Sr3Pd3Ga2Sn (Imm2)

Sr3Pd3Ga2Sn was modelled from SrPdIn (P-62m) by replacing In by Ga, then replacing 33.3% of the Ga by Sn in an ordered pattern, then rearranging the Sn and Ga atoms into a pattern of space group Imm2.

The geometry is from r2SCAN (our DFT code, 500 eV cutoff) under symmetry constraints. Single-point runs followed with the hybrid HSE06 (our DFT code). Values from PBEsol (our DFT code) and the machine-learned potential SevenNet-l3i5 follow a separate relaxation.

Computing times, on virtual CPUs of a shared AMD EPYC server
Method | k-points | One run
r2SCAN (our DFT code) | 5×5×5 | 2.6 min on 2 CPUs
r2SCAN (VASP) | 5×5×5 | not given
PBEsol (our DFT code) | 5×5×5 | 2.7 min on 1 CPU
mBEEF (VASP) | 5×5×5 | not given
r2SCAN+SOC (our DFT code) | 5×5×5 | 2.6 min on 6 CPUs
HSE06 (our DFT code) | 5×5×5 | 1.8 min on 16 CPUs
SevenNet-l3i5 | n/a | under 1 s on 1 CPU
One run is the wall time to compute the 18-atom cell from scratch, at fixed geometry with those k-points, plus any analysis of its bands, orbitals and charges, which differs between methods.

HSE06 tends to make a metal's bands too wide and its moments too large, so a GGA is often nearer to measurement. The density of states is a broadened average over interpolated bands, and can be 20% or more from the value at the Fermi level itself.

data_Sr3Pd3Ga2Sn
_symmetry_space_group_name_H-M 'Imm2'
_symmetry_Int_Tables_number 44
_cell_length_a 8.737
_cell_length_b 13.025
_cell_length_c 7.358
_cell_angle_alpha 90
_cell_angle_beta 90
_cell_angle_gamma 90
loop_
_atom_site_label
_atom_site_fract_x
_atom_site_fract_y
_atom_site_fract_z
Sr1 0.2637 0 0.829
Sr2 0.2583 0.2039 0.4664
Pd1 0.2545 0 0.2491
Pd2 0 0.3203 0.2937
Pd3 0 0.1621 0.7444
Ga1 0 0 0.4926
Ga2 0.5 0 0.4434
Sn1 0 0.1171 0.133
Ga3 0 0.3822 0.6322

In r2SCAN another ordering, of space group Cm, lies 12 meV/atom lower.

Property | Method and value
Formation energy (eV/atom) | r2SCAN gives −0.668, PBEsol gives −0.643, SevenNet-l3i5 gives −0.658
Volume per atom (Å³) | r2SCAN gives 23.26, PBEsol gives 22.24, SevenNet-l3i5 gives 23.66
Density of states within 0.4 eV of E_F (states/eV per atom) | r2SCAN gives 0.45, HSE06 gives 0.39, PBEsol gives 0.49

It has no band gap in r2SCAN. It has none in HSE06 either.